Relaxed structures: ScInN2

A uniaxial stress strained ScInN2 along [11-20]. Positive strain is tensile. Indices refer to the conventional cell of the ordered crystal (R3m). On the cubic axes of the simpler crystal in which Sc and In aren't told apart, [11-20] is of the type <110>. The atoms and the rest of the lattice relaxed, so that the only stress is the imposed one.

ScInN2 (R3m), +0.75% uniaxial strain along [11-20], relaxed in PBEsol (Quantum ESPRESSO):
{"group": "Cm", "cell": {"a": 6.01, "b": 3.509, "c": 5.942, "beta": 109.35}, "sites": [["In", "2a", 0.0007, 0, 0.0013], ["N", "2a", 0.1213, 0.5, 0.8657], ["N", "2a", 0.1289, 0, 0.3874], ["Sc", "2a", 0.4991, 0, 0.4956]]}

ScInN2 (R3m), +0.75% uniaxial strain along [11-20], relaxed in PBE (VASP):
{"group": "Cm", "cell": {"a": 6.086, "b": 3.552, "c": 6.028, "beta": 109.33}, "sites": [["In", "2a", 0.0008, 0, 0.0017], ["N", "2a", 0.1209, 0.5, 0.8645], ["N", "2a", 0.1291, 0, 0.388], ["Sc", "2a", 0.4991, 0, 0.4958]]}

ScInN2 (R3m), +1.5% uniaxial strain along [11-20], relaxed in PBEsol (Quantum ESPRESSO):
{"group": "Cm", "cell": {"a": 5.987, "b": 3.535, "c": 5.919, "beta": 108.97}, "sites": [["In", "2a", 0.0008, 0, 0.001], ["N", "2a", 0.1207, 0.5, 0.8659], ["N", "2a", 0.1289, 0, 0.3878], ["Sc", "2a", 0.4996, 0, 0.4953]]}

ScInN2 (R3m), +1.5% uniaxial strain along [11-20], relaxed in PBE (VASP):
{"group": "Cm", "cell": {"a": 6.064, "b": 3.579, "c": 6.006, "beta": 108.98}, "sites": [["In", "2a", 0.0009, 0, 0.0015], ["N", "2a", 0.1204, 0.5, 0.8647], ["N", "2a", 0.1291, 0, 0.3883], ["Sc", "2a", 0.4996, 0, 0.4955]]}

ScInN2 (R3m), +2.25% uniaxial strain along [11-20], relaxed in PBEsol (Quantum ESPRESSO):
{"group": "Cm", "cell": {"a": 5.964, "b": 3.561, "c": 5.895, "beta": 108.56}, "sites": [["In", "2a", 0.0009, 0, 0.0007], ["N", "2a", 0.1201, 0.5, 0.8662], ["N", "2a", 0.1289, 0, 0.3882], ["Sc", "2a", 0.0001, 0.5, 0.495]]}

ScInN2 (R3m), +2.25% uniaxial strain along [11-20], relaxed in PBE (VASP):
{"group": "Cm", "cell": {"a": 6.041, "b": 3.605, "c": 5.983, "beta": 108.62}, "sites": [["In", "2a", 0.001, 0, 0.0012], ["N", "2a", 0.1198, 0.5, 0.8649], ["N", "2a", 0.129, 0, 0.3887], ["Sc", "2a", 0.0001, 0.5, 0.4952]]}

ScInN2 (R3m), +2.25% uniaxial strain along [11-20], other dimensions held, relaxed in PBEsol (Quantum ESPRESSO):
{"group": "Cm", "cell": {"a": 6.032, "b": 3.561, "c": 5.965, "beta": 109.7}, "sites": [["In", "2a", 0.0013, 0, 0.0007], ["N", "2a", 0.1202, 0.5, 0.866], ["N", "2a", 0.1287, 0, 0.3882], ["Sc", "2a", 0.4998, 0, 0.4951]]}

ScInN2 (R3m), +2.25% uniaxial strain along [11-20], other dimensions held, relaxed in PBE (VASP):
{"group": "Cm", "cell": {"a": 6.107, "b": 3.605, "c": 6.05, "beta": 109.66}, "sites": [["In", "2a", 0.0013, 0, 0.0011], ["N", "2a", 0.1199, 0.5, 0.8648], ["N", "2a", 0.129, 0, 0.3888], ["Sc", "2a", 0.4998, 0, 0.4953]]}
